Relaxed structures: MgLaZnIn2

Films of MgLaZnIn2 with (100) faces were cut to different thicknesses. Each has the bulk's composition, and bare surfaces. The in-plane lattice was held at the bulk's, and all atoms relaxed.

MgLaZnIn2 (I-4m2), relaxed in r2SCAN+rVV10:
{"group": "I-4m2", "cell": {"a": 4.509, "c": 11.998}, "sites": [["In", "4e", 0, 0, 0.3848], ["La", "2a", 0, 0, 0], ["Mg", "2c", 0, 0.5, 0.25], ["Zn", "2d", 0, 0.5, 0.75]]}

The (100) surface of MgLaZnIn2 (I-4m2), 4.5 Å film, relaxed in r2SCAN:
10
Lattice="4.5305 0 0 0 12.0556 0 0 0 15.2379" pbc="T T F"
In 2.265 1.168 5.868
Mg 0 3.106 5.873
In 2.265 10.378 6.816
La 2.265 6.469 7.111
Zn 0 9.018 7.352
Zn 2.265 2.99 7.886
La 0 0.441 8.127
In 0 4.351 8.422
In 0 7.196 9.37
Mg 2.265 9.134 9.365

The (100) surface of MgLaZnIn2 (I-4m2), 4.5 Å film, relaxed in PBEsol:
10
Lattice="4.4756 0 0 0 11.9782 0 0 0 15.2379" pbc="T T F"
In 2.238 1.172 5.866
Mg 0 3.137 5.895
In 2.238 10.302 6.765
La 2.238 6.41 7.146
Zn 0 8.925 7.312
Zn 2.238 2.936 7.926
La 0 0.421 8.092
In 0 4.312 8.473
Mg 2.238 9.126 9.343
In 0 7.161 9.372

The (100) surface of MgLaZnIn2 (I-4m2), 4.5 Å film, relaxed in r2SCAN+rVV10:
10
Lattice="4.5086 0 0 0 12.0003 0 0 0 15.2379" pbc="T T F"
In 2.254 1.154 5.869
Mg 0 3.1 5.867
In 2.254 10.327 6.814
La 2.254 6.446 7.099
Zn 0 8.975 7.362
Zn 2.254 2.974 7.876
La 0 0.445 8.139
In 0 4.326 8.424
In 0 7.154 9.369
Mg 2.254 9.1 9.371

The (100) surface of MgLaZnIn2 (I-4m2), 6.7 Å film, relaxed in r2SCAN:
15
Lattice="4.5305 0 0 0 12.0556 0 0 0 17.4759" pbc="T T F"
Mg 0 3.218 5.825
In 2.265 1.572 6.317
La 2.265 5.667 6.681
In 2.265 10.762 6.748
Zn 0 9.354 7.176
La 0 0.484 8.738
Zn 2.265 2.851 8.738
In 0 4.168 8.738
In 0 7.038 8.738
Mg 2.265 8.703 8.738
Zn 0 9.354 10.299
In 2.265 10.762 10.728
La 2.265 5.667 10.795
In 2.265 1.572 11.158
Mg 0 3.218 11.651

The (100) surface of MgLaZnIn2 (I-4m2), 6.7 Å film, relaxed in PBEsol:
15
Lattice="4.4756 0 0 0 11.9782 0 0 0 17.4759" pbc="T T F"
Mg 0 3.227 5.806
In 2.238 1.573 6.335
La 2.238 5.614 6.718
In 2.238 10.715 6.806
Zn 0 9.282 7.187
La 0 0.488 8.738
Zn 2.238 2.824 8.738
In 0 4.128 8.738
In 0 6.969 8.738
Mg 2.238 8.616 8.738
Zn 0 9.282 10.289
In 2.238 10.715 10.669
La 2.238 5.614 10.758
In 2.238 1.573 11.141
Mg 0 3.227 11.669

The (100) surface of MgLaZnIn2 (I-4m2), 6.7 Å film, relaxed in r2SCAN+rVV10:
15
Lattice="4.5086 0 0 0 12.0003 0 0 0 17.4759" pbc="T T F"
Mg 0 3.21 5.817
In 2.254 1.566 6.328
La 2.254 5.652 6.681
In 2.254 10.711 6.744
Zn 0 9.298 7.172
La 0 0.474 8.738
Zn 2.254 2.836 8.738
In 0 4.145 8.738
In 0 7.002 8.738
Mg 2.254 8.67 8.738
Zn 0 9.298 10.303
In 2.254 10.711 10.732
La 2.254 5.652 10.795
In 2.254 1.566 11.148
Mg 0 3.21 11.659

The (100) surface of MgLaZnIn2 (I-4m2), 9.0 Å film, relaxed in r2SCAN:
20
Lattice="4.5305 0 0 0 12.0556 0 0 0 19.7138" pbc="T T F"
Mg 0 2.583 6.629
Zn 0 8.969 6.739
In 2.265 10.277 6.656
La 2.265 6.988 6.849
In 2.265 0.998 7.11
In 0 4.999 8.054
Zn 2.265 3.508 8.169
La 0 11.434 8.912
In 0 7.498 9.383
Mg 2.265 9.052 9.57
Mg 0 3.025 10.144
In 2.265 1.47 10.331
La 2.265 5.406 10.801
Zn 0 9.536 11.545
In 2.265 11.027 11.66
In 0 7.025 12.604
La 0 0.96 12.865
Zn 2.265 2.941 12.975
In 0 4.249 13.058
Mg 2.265 8.611 13.084

The (100) surface of MgLaZnIn2 (I-4m2), 9.0 Å film, relaxed in PBEsol:
20
Lattice="4.4756 0 0 0 11.9782 0 0 0 19.7138" pbc="T T F"
Mg 0 2.544 6.648
In 2.238 10.205 6.614
La 2.238 6.975 6.9
Zn 0 8.915 6.972
In 2.238 0.962 7.183
In 0 4.986 8.034
Zn 2.238 3.51 8.159
La 0 11.348 8.974
In 0 7.428 9.441
Mg 2.238 9.008 9.578
Mg 0 3.019 10.136
In 2.238 1.439 10.273
La 2.238 5.359 10.74
Zn 0 9.499 11.555
In 2.238 10.975 11.68
In 0 6.951 12.531
Zn 2.238 2.926 12.742
La 0 0.986 12.814
In 0 4.216 13.1
Mg 2.238 8.533 13.065

The (100) surface of MgLaZnIn2 (I-4m2), 9.0 Å film, relaxed in r2SCAN+rVV10:
20
Lattice="4.5086 0 0 0 12.0003 0 0 0 19.7138" pbc="T T F"
Mg 0 2.6 6.611
In 2.254 10.225 6.615
La 2.254 6.927 6.85
Zn 0 8.915 6.818
In 2.254 0.995 7.083
In 0 4.966 8.102
Zn 2.254 3.473 8.214
La 0 11.405 8.901
In 0 7.467 9.395
Mg 2.254 9.029 9.509
Mg 0 3.029 10.205
In 2.254 1.467 10.319
La 2.254 5.405 10.813
Zn 0 9.473 11.499
In 2.254 10.966 11.612
In 0 6.995 12.631
La 0 0.926 12.864
Zn 2.254 2.915 12.896
In 0 4.225 13.099
Mg 2.254 8.6 13.102
